Computed properties of W3RuN4 (Fmm2)

This crystal was built from W3MoN4 (Imm2; itself made from WN by substitution) by rearranging the Mo and W atoms into a pattern of space group Fmm2, then replacing Mo by Ru.

How was it computed?
r2SCAN: meta-GGA DFT (VASP), gave the structure
PBEsol: plane-wave DFT (VASP), relaxed for itself
SevenNet-l3i5: machine-learned potential, relaxed for itself

Computing times, on virtual CPUs of a shared AMD EPYC server
Method | k-points | One run
r2SCAN (VASP) | 6×6×6 | not given
r2SCAN (GPAW) | 6×6×6 | 49 min on 8 CPUs
PBEsol (VASP) | 6×6×6 | not given
MS-PBEl (VASP) | 6×6×6 | not given
SevenNet-l3i5 | n/a | 1.4 s on 1 CPU
One run is the wall time to compute the 16-atom cell from scratch, at fixed geometry with those k-points, plus any analysis of its bands, orbitals and charges, which differs between methods.

A machine-learned potential finds that this structure, once disturbed, distorts and gains at least 29 meV per atom. The density of states is a broadened average over interpolated bands, and can be 20% or more from the value at the Fermi level itself.

Where are the atoms?
Orthorhombic, Fmm2 (No. 42), with a = 5.761 Å, b = 11.366 Å, c = 10.137 Å
N 8c (0, 0.2413, 0.4459), 8b (1/4, 1/4, 0.2067), 8d (0.275, 0, 0.1997), 4a (0, 0, 0.9400), 4a (0, 0, 0.4531)
Ru 8c (0, 0.1235, 0.1614)
W 16e (0.257, 0.1236, 0.3688), 8c (0, 0.3714, 0.1166)

What is known of its stability?
At 0 K, SevenNet-l3i5 finds it unstable, with imaginary vibration at the zone centre (down to 105i cm⁻¹).

What does the calculation predict?
Formation energy (eV/atom): r2SCAN gives −0.065, PBEsol gives −0.163, SevenNet-l3i5 gives −0.046
Volume per atom (Å³): r2SCAN gives 10.37, PBEsol gives 10.18, SevenNet-l3i5 gives 10.48
Density of states within 0.4 eV of E_F (states/eV per atom): r2SCAN gives 0.37, PBEsol gives 0.42

It has no band gap in r2SCAN, and the states at the Fermi level are mainly W d and Ru d.